Crystal record: CrNbS4 (Cmmm)

This crystal was modelled from CrNbO4 (Cmmm; itself made from VO2 by substitution) by replacing O by S.

Method
The geometry is from PBEsol (VASP, 520 eV cutoff) under symmetry constraints. Single-point runs followed with r2SCAN (VASP).

Computing times, on virtual CPUs of a shared server
Method | k-points | One run
PBEsol (VASP) | 7×7×11 | 3.5 min on 2 CPUs
r2SCAN (VASP) | 7×7×11 | 11 min on 6 CPUs
One run is the wall time to compute the 6-atom cell from scratch, at fixed geometry with those k-points, plus any analysis of its bands, orbitals and charges, which differs between methods.

A machine-learned potential finds that this structure, once disturbed, distorts and gains at least 19 meV per atom. The density of states is a broadened average over interpolated bands, and can be 20% or more from the value at the Fermi level itself. The formation energy's elemental references include the S8 molecule. Bulk CrNbS4 was computed with parallel spins. At its relaxed geometry under PBEsol, one antiparallel start ends within 15 meV per magnetic atom, so the true order is left open.

Structure
The crystal is orthorhombic (Cmmm). Its primitive cell in fractional coordinates:
a, b, c = 5.719, 5.719, 3.358 Å; α, β, γ = 90°, 90°, 89.11°
S 0.6931 0.3069 0
S 0.3069 0.6931 0
S 0.7883 0.7883 0.5
S 0.2117 0.2117 0.5
Cr 0.5 0.5 0.5
Nb 0 0 0

Properties
Property | PBEsol | r2SCAN
Formation energy (eV/atom) | −0.743 | n/a
Spin moment per atom (μB) | 0.41 | 0.46
Volume per atom (Å³) | 18.30 | n/a
Density of states at E_F (states/eV per atom) | 0.51 | 0.34

It has no band gap in PBEsol, and the states at the Fermi level are mainly Cr d, S p and Nb d. Local-orbital LDA in the program SIESTA disagrees on the formation energy, giving −0.935 eV/atom.